Relaxed structures: YNbN2O

Films of YNbN2O with (010) faces were cut to different thicknesses. Each has the bulk's composition, and bare surfaces. Indices refer to the conventional cell of the ordered crystal (Pmc21). The in-plane lattice was held at the bulk's, and all atoms relaxed.

YNbN2O (Pmc21), relaxed in r2SCAN+D3(BJ):
{"group": "Pmc2_1", "cell": {"a": 3.634, "b": 6.158, "c": 5.768}, "sites": [["N", "2a", 0, 0.2109, 0.6016], ["N", "2b", 0.5, 0.4027, 0.8971], ["Nb", "2b", 0.5, 0.322, 0.5407], ["O", "2b", 0.5, 0.0981, 0.2766], ["Y", "2a", 0, 0.1537, 0.9977]]}

The (010) surface of YNbN2O (Pmc21), 6.2 Å film, relaxed in HSE06:
10
Lattice="5.7894 0 0 0 3.6249 0 0 0 17.9437" pbc="T T F"
O 1.34 1.812 6.656
N 3.711 0 7.017
Y 0.145 0 7.438
Nb 3.059 1.812 7.549
N 5.138 1.812 8.699
N 2.244 1.812 9.244
Nb 0.165 1.812 10.395
Y 3.04 0 10.505
N 0.817 0 10.926
O 4.235 1.812 11.287

The (010) surface of YNbN2O (Pmc21), 6.2 Å film, relaxed in PBEsol:
10
Lattice="5.7483 0 0 0 3.6178 0 0 0 17.9437" pbc="T T F"
O 1.324 1.809 6.658
N 3.697 0 6.99
Y 0.159 0 7.446
Nb 3.061 1.809 7.556
N 5.059 1.809 8.689
N 2.185 1.809 9.254
Nb 0.186 1.809 10.388
Y 3.033 0 10.497
N 0.823 0 10.953
O 4.198 1.809 11.285

The (010) surface of YNbN2O (Pmc21), 6.2 Å film, relaxed in r2SCAN:
10
Lattice="5.7993 0 0 0 3.6385 0 0 0 17.9437" pbc="T T F"
O 1.337 1.819 6.645
N 3.721 0 6.996
Y 0.148 0 7.427
Nb 3.07 1.819 7.542
N 5.14 1.819 8.696
N 2.241 1.819 9.248
Nb 0.171 1.819 10.402
Y 3.048 0 10.516
N 0.822 0 10.947
O 4.237 1.819 11.299

The (010) surface of YNbN2O (Pmc21), 6.2 Å film, relaxed in r2SCAN+D3(BJ):
10
Lattice="5.7683 0 0 0 3.6339 0 0 0 17.9437" pbc="T T F"
O 1.327 1.817 6.642
N 3.703 0 6.991
Y 0.157 0 7.429
Nb 3.061 1.817 7.545
N 5.097 1.817 8.698
N 2.213 1.817 9.246
Nb 0.177 1.817 10.399
Y 3.041 0 10.514
N 0.819 0 10.953
O 4.211 1.817 11.302

The (010) surface of YNbN2O (Pmc21), 12.3 Å film, relaxed in HSE06:
20
Lattice="5.7894 0 0 0 3.6249 0 0 0 24.0978" pbc="T T F"
O 1.37 1.812 6.703
N 3.649 0 7.04
Y 0.107 0 7.265
Nb 3.078 1.812 7.686
N 5.136 1.812 8.562
N 2.264 1.812 9.41
Nb 0.246 1.812 10.197
N 0.659 0 10.855
Y 2.98 0 10.927
O 4.405 1.812 11.356
O 1.51 1.812 12.742
Y 0.085 0 13.17
N 3.554 0 13.243
Nb 3.141 1.812 13.901
N 5.159 1.812 14.688
N 2.241 1.812 15.536
Nb 0.183 1.812 16.411
Y 3.001 0 16.833
N 0.754 0 17.057
O 4.265 1.812 17.395

The (010) surface of YNbN2O (Pmc21), 12.3 Å film, relaxed in PBEsol:
20
Lattice="5.7483 0 0 0 3.6178 0 0 0 24.0978" pbc="T T F"
O 1.352 1.809 6.701
N 3.634 0 7.016
Y 0.119 0 7.281
Nb 3.074 1.809 7.685
N 5.081 1.809 8.564
N 2.234 1.809 9.418
Nb 0.255 1.809 10.21
N 0.657 0 10.884
Y 2.966 0 10.922
O 4.352 1.809 11.361
O 1.478 1.809 12.737
Y 0.092 0 13.176
N 3.531 0 13.214
Nb 3.129 1.809 13.888
N 5.108 1.809 14.68
N 2.207 1.809 15.534
Nb 0.2 1.809 16.413
Y 2.993 0 16.817
N 0.76 0 17.082
O 4.226 1.809 17.397

The (010) surface of YNbN2O (Pmc21), 12.3 Å film, relaxed in r2SCAN:
20
Lattice="5.7993 0 0 0 3.6385 0 0 0 24.0978" pbc="T T F"
O 1.367 1.819 6.678
N 3.657 0 7.007
Y 0.11 0 7.242
Nb 3.088 1.819 7.667
N 5.14 1.819 8.547
N 2.268 1.819 9.402
Nb 0.251 1.819 10.191
N 0.659 0 10.857
Y 2.986 0 10.928
O 4.409 1.819 11.363
O 1.51 1.819 12.735
Y 0.087 0 13.17
N 3.559 0 13.241
Nb 3.151 1.819 13.907
N 5.167 1.819 14.695
N 2.24 1.819 15.551
Nb 0.189 1.819 16.431
Y 3.009 0 16.856
N 0.757 0 17.091
O 4.267 1.819 17.419

The (010) surface of YNbN2O (Pmc21), 12.3 Å film, relaxed in r2SCAN+D3(BJ):
20
Lattice="5.7683 0 0 0 3.6339 0 0 0 24.0978" pbc="T T F"
O 1.356 1.817 6.686
N 3.637 0 7.015
Y 0.117 0 7.257
Nb 3.077 1.817 7.68
N 5.106 1.817 8.56
N 2.253 1.817 9.413
Nb 0.251 1.817 10.201
N 0.651 0 10.861
Y 2.973 0 10.934
O 4.385 1.817 11.382
O 1.501 1.817 12.715
Y 0.089 0 13.164
N 3.535 0 13.236
Nb 3.136 1.817 13.897
N 5.137 1.817 14.685
N 2.222 1.817 15.538
Nb 0.193 1.817 16.418
Y 3.001 0 16.841
N 0.753 0 17.082
O 4.241 1.817 17.411

The (010) surface of YNbN2O (Pmc21), 18.5 Å film, relaxed in HSE06:
30
Lattice="5.7894 0 0 0 3.6249 0 0 0 30.2519" pbc="T T F"
O 1.379 1.812 6.711
N 3.648 0 7.049
Y 0.107 0 7.247
Nb 3.084 1.812 7.707
N 5.143 1.812 8.547
N 2.284 1.812 9.437
Nb 0.261 1.812 10.172
N 0.661 0 10.819
Y 2.957 0 10.998
O 4.455 1.812 11.406
O 1.535 1.812 12.731
Y 0.012 0 13.076
N 3.489 0 13.299
Nb 3.108 1.812 13.993
N 5.163 1.812 14.578
N 2.268 1.812 15.674
Nb 0.213 1.812 16.259
N 0.594 0 16.953
Y 2.907 0 17.176
O 4.43 1.812 17.521
O 1.561 1.812 18.846
Y 0.063 0 19.254
N 3.556 0 19.432
Nb 3.156 1.812 20.08
N 5.179 1.812 20.815
N 2.248 1.812 21.705
Nb 0.19 1.812 22.545
Y 3.002 0 23.005
N 0.753 0 23.203
O 4.274 1.812 23.541

The (010) surface of YNbN2O (Pmc21), 18.5 Å film, relaxed in PBEsol:
30
Lattice="5.7483 0 0 0 3.6178 0 0 0 30.2519" pbc="T T F"
O 1.364 1.809 6.706
N 3.632 0 7.025
Y 0.12 0 7.257
Nb 3.081 1.809 7.705
N 5.092 1.809 8.543
N 2.257 1.809 9.446
Nb 0.27 1.809 10.18
N 0.656 0 10.842
Y 2.942 0 10.999
O 4.405 1.809 11.415
O 1.512 1.809 12.719
Y 0.016 0 13.077
N 3.461 0 13.284
Nb 3.092 1.809 13.992
N 5.121 1.809 14.563
N 2.247 1.809 15.688
Nb 0.218 1.809 16.26
N 0.587 0 16.968
Y 2.89 0 17.175
O 4.386 1.809 17.533
O 1.531 1.809 18.837
Y 0.068 0 19.253
N 3.53 0 19.41
Nb 3.144 1.809 20.072
N 5.131 1.809 20.806
N 2.218 1.809 21.709
Nb 0.207 1.809 22.547
Y 2.994 0 22.995
N 0.757 0 23.227
O 4.238 1.809 23.546

The (010) surface of YNbN2O (Pmc21), 18.5 Å film, relaxed in r2SCAN:
30
Lattice="5.7993 0 0 0 3.6385 0 0 0 30.2519" pbc="T T F"
O 1.376 1.819 6.671
N 3.654 0 7.001
Y 0.11 0 7.208
Nb 3.095 1.819 7.672
N 5.147 1.819 8.516
N 2.286 1.819 9.414
Nb 0.264 1.819 10.15
N 0.659 0 10.805
Y 2.963 0 10.985
O 4.458 1.819 11.398
O 1.539 1.819 12.709
Y 0.015 0 13.062
N 3.494 0 13.288
Nb 3.118 1.819 13.989
N 5.175 1.819 14.569
N 2.275 1.819 15.682
Nb 0.219 1.819 16.263
N 0.594 0 16.964
Y 2.915 0 17.19
O 4.438 1.819 17.543
O 1.558 1.819 18.853
Y 0.063 0 19.267
N 3.558 0 19.447
Nb 3.164 1.819 20.102
N 5.186 1.819 20.837
N 2.247 1.819 21.736
Nb 0.195 1.819 22.58
Y 3.009 0 23.044
N 0.754 0 23.251
O 4.276 1.819 23.581

The (010) surface of YNbN2O (Pmc21), 18.5 Å film, relaxed in r2SCAN+D3(BJ):
30
Lattice="5.7683 0 0 0 3.6339 0 0 0 30.2519" pbc="T T F"
O 1.365 1.817 6.689
N 3.633 0 7.02
Y 0.115 0 7.233
Nb 3.082 1.817 7.696
N 5.113 1.817 8.539
N 2.271 1.817 9.436
Nb 0.264 1.817 10.171
N 0.65 0 10.823
Y 2.948 0 11.002
O 4.432 1.817 11.428
O 1.534 1.817 12.701
Y 0.018 0 13.071
N 3.472 0 13.297
Nb 3.105 1.817 13.991
N 5.15 1.817 14.568
N 2.266 1.817 15.684
Nb 0.221 1.817 16.261
N 0.588 0 16.954
Y 2.902 0 17.181
O 4.418 1.817 17.551
O 1.548 1.817 18.824
Y 0.064 0 19.249
N 3.534 0 19.429
Nb 3.148 1.817 20.081
N 5.155 1.817 20.816
N 2.229 1.817 21.713
Nb 0.198 1.817 22.556
Y 2.999 0 23.019
N 0.749 0 23.232
O 4.249 1.817 23.563
